Computed properties of W3SeO12 (C2)

W3SeO12 was modelled from TeO3 (P6322) by replacing Te by Se, then replacing 75% of the Se by W in an ordered pattern.

r2SCAN: meta-GGA DFT (VASP), gave the structure
HSE06: hybrid DFT (VASP), at the r2SCAN geometry
PBEsol: plane-wave DFT (VASP), relaxed for itself

Computing times, on virtual CPUs of a shared Intel Xeon server
Method | k-points | One run
r2SCAN (VASP) | 7×7×7 | not given
r2SCAN (GPAW) | 7×7×7 | 35 min on 8 CPUs
PBEsol (VASP) | 7×7×7 | not given
HSE06 (VASP) | 4×4×4 | not given
One run is the wall time to compute the 16-atom cell from scratch, at fixed geometry with those k-points, plus any analysis of its bands, orbitals and charges, which differs between methods.

Spin-orbit coupling is left out of the properties listed below, though the crystal holds W.

The crystal is monoclinic (C2). Its primitive cell in POSCAR format:
W3SeO12
1.0
2.4081 -4.171 -0.0014
-4.7758 0.0219 -4.4312
4.777 -0.0241 -4.4325
O W Se
12 3 1
Direct
0.9828 0.8224 0.1988
0.0035 0.316 0.6719
0.6406 0.5781 0.934
0.6407 0.0512 0.4276
0.6315 0.0038 0.0006
0.6426 0.5095 0.5012
0.006 0.4367 0.0637
0.9861 0.919 0.571
0.3619 0.679 0.331
0.3671 0.1863 0.8133
0.3658 0.7488 0.7405
0.3717 0.2494 0.2462
0.3317 0.717 0.0552
0.3301 0.1948 0.533
0.6802 0.3052 0.9448
0.6577 0.7827 0.4673

At 0 K, the machine-learned potential MACE-MPA-0 finds no imaginary vibration in a supercell of 32 atoms.

Property | r2SCAN | HSE06 | PBEsol
Band gap (eV) | 1.88 | 2.95 | 1.35
Formation energy (eV/atom) | −1.707 | n/a | −1.655
Volume per atom (Å³) | 11.01 | n/a | 11.05
Harmonic-mean electron mass (m_e) | 0.697 | n/a | 0.627

In r2SCAN the gap is indirect; the valence edge is mainly O p; the conduction edge is mainly O p and W d.